Relaxed structures: TiCuAg3Al

In TiCuAg3Al, every Ag atom was replaced by Co, Ni or Pt. Each began in the structure of TiCuAg3Al, and the atoms and the lattice relaxed within its symmetry.

TiCuAg3Al (Amm2), relaxed in SOGGA (VASP):
{"group": "Amm2", "cell": {"a": 4.552, "b": 4.592, "c": 8.686}, "sites": [["Ag", "2a", 0, 0, 0.3373], ["Ag", "2a", 0, 0, 0.6679], ["Ag", "2b", 0.5, 0, 0.1658], ["Al", "2b", 0.5, 0, 0.4969], ["Cu", "2b", 0.5, 0, 0.8376], ["Ti", "2a", 0, 0, 0.9944]]}

TiCo3CuAl (Amm2), spin-polarized, relaxed in PBEsol (VASP):
{"group": "Amm2", "cell": {"a": 4.041, "b": 3.974, "c": 8.709}, "sites": [["Al", "2b", 0.5, 0, 0.5005], ["Co", "2a", 0, 0, 0.3358], ["Co", "2a", 0, 0, 0.6642], ["Co", "2b", 0.5, 0, 0.166], ["Cu", "2b", 0.5, 0, 0.8271], ["Ti", "2a", 0, 0, 0.0065]]}

TiCo3CuAl (Amm2), spin-polarized, relaxed in SOGGA (VASP):
{"group": "Amm2", "cell": {"a": 4.032, "b": 3.97, "c": 8.686}, "sites": [["Al", "2b", 0.5, 0, 0.5005], ["Co", "2a", 0, 0, 0.335], ["Co", "2a", 0, 0, 0.6646], ["Co", "2b", 0.5, 0, 0.1664], ["Cu", "2b", 0.5, 0, 0.8272], ["Ti", "2a", 0, 0, 0.0062]]}

TiCuNi3Al (Amm2), relaxed in PBEsol (VASP):
{"group": "Amm2", "cell": {"a": 4.228, "b": 4.201, "c": 7.995}, "sites": [["Al", "2b", 0.5, 0, 0.4993], ["Cu", "2b", 0.5, 0, 0.8263], ["Ni", "2a", 0, 0, 0.3387], ["Ni", "2a", 0, 0, 0.6644], ["Ni", "2b", 0.5, 0, 0.1655], ["Ti", "2a", 0, 0, 0.0057]]}

TiCuNi3Al (Amm2), relaxed in SOGGA (VASP):
{"group": "Amm2", "cell": {"a": 4.21, "b": 4.185, "c": 8.003}, "sites": [["Al", "2b", 0.5, 0, 0.4994], ["Cu", "2b", 0.5, 0, 0.8263], ["Ni", "2a", 0, 0, 0.3383], ["Ni", "2a", 0, 0, 0.6646], ["Ni", "2b", 0.5, 0, 0.166], ["Ti", "2a", 0, 0, 0.0054]]}

TiCuPt3Al (Amm2), unstable to distortion according to a learned potential, relaxed in PBEsol (VASP):
{"group": "Amm2", "cell": {"a": 4.438, "b": 4.506, "c": 8.657}, "sites": [["Al", "2b", 0.5, 0, 0.4997], ["Cu", "2b", 0.5, 0, 0.8317], ["Pt", "2a", 0, 0, 0.3518], ["Pt", "2a", 0, 0, 0.6692], ["Pt", "2b", 0.5, 0, 0.1482], ["Ti", "2a", 0, 0, 0.9995]]}

TiCuPt3Al (Amm2), unstable to distortion according to a learned potential, relaxed in SOGGA (VASP):
{"group": "Amm2", "cell": {"a": 4.419, "b": 4.483, "c": 8.651}, "sites": [["Al", "2b", 0.5, 0, 0.4995], ["Cu", "2b", 0.5, 0, 0.832], ["Pt", "2a", 0, 0, 0.3512], ["Pt", "2a", 0, 0, 0.6685], ["Pt", "2b", 0.5, 0, 0.1494], ["Ti", "2a", 0, 0, 0.9994]]}

TiCuPt3Al (Amm2), held on the lattice of TiCuAg3Al, relaxed in r2SCAN (VASP):
{"group": "Amm2", "cell": {"a": 4.574, "b": 4.619, "c": 8.875}, "sites": [["Al", "2b", 0.5, 0, 0.5019], ["Cu", "2b", 0.5, 0, 0.8286], ["Pt", "2a", 0, 0, 0.3553], ["Pt", "2a", 0, 0, 0.6706], ["Pt", "2b", 0.5, 0, 0.1429], ["Ti", "2a", 0, 0, 0.0007]]}

TiCuPt3Al (Amm2), held on the lattice of TiCuAg3Al, relaxed in PBEsol (VASP):
{"group": "Amm2", "cell": {"a": 4.566, "b": 4.608, "c": 8.717}, "sites": [["Al", "2b", 0.5, 0, 0.5002], ["Cu", "2b", 0.5, 0, 0.8297], ["Pt", "2a", 0, 0, 0.3525], ["Pt", "2a", 0, 0, 0.6707], ["Pt", "2b", 0.5, 0, 0.1457], ["Ti", "2a", 0, 0, 0.0011]]}

TiCuPt3Al (Amm2), held on the lattice of TiCuAg3Al, relaxed in SOGGA (VASP):
{"group": "Amm2", "cell": {"a": 4.552, "b": 4.592, "c": 8.686}, "sites": [["Al", "2b", 0.5, 0, 0.4997], ["Cu", "2b", 0.5, 0, 0.8302], ["Pt", "2a", 0, 0, 0.3514], ["Pt", "2a", 0, 0, 0.6699], ["Pt", "2b", 0.5, 0, 0.1476], ["Ti", "2a", 0, 0, 0.0012]]}
